Relaxed structures: W2TiMoTe8

In W2TiMoTe8, every Te atom was replaced by S or Se. Each began in the structure of W2TiMoTe8, and the atoms and the lattice relaxed within its symmetry.

W2TiMoS8 (Pmm2), relaxed in rVV10:
{"group": "Pmm2", "cell": {"a": 3.24, "b": 12.303, "c": 5.655}, "sites": [["Mo", "1a", 0, 0, 0.3318], ["S", "2g", 0, 0.1271, 0.6666], ["S", "2g", 0, 0.3754, 0.3321], ["S", "2h", 0.5, 0.1274, 0.1653], ["S", "2h", 0.5, 0.3714, 0.8328], ["Ti", "1b", 0, 0.5, 0.6822], ["W", "1c", 0.5, 0, 0.8344], ["W", "1d", 0.5, 0.5, 0.1579]]}
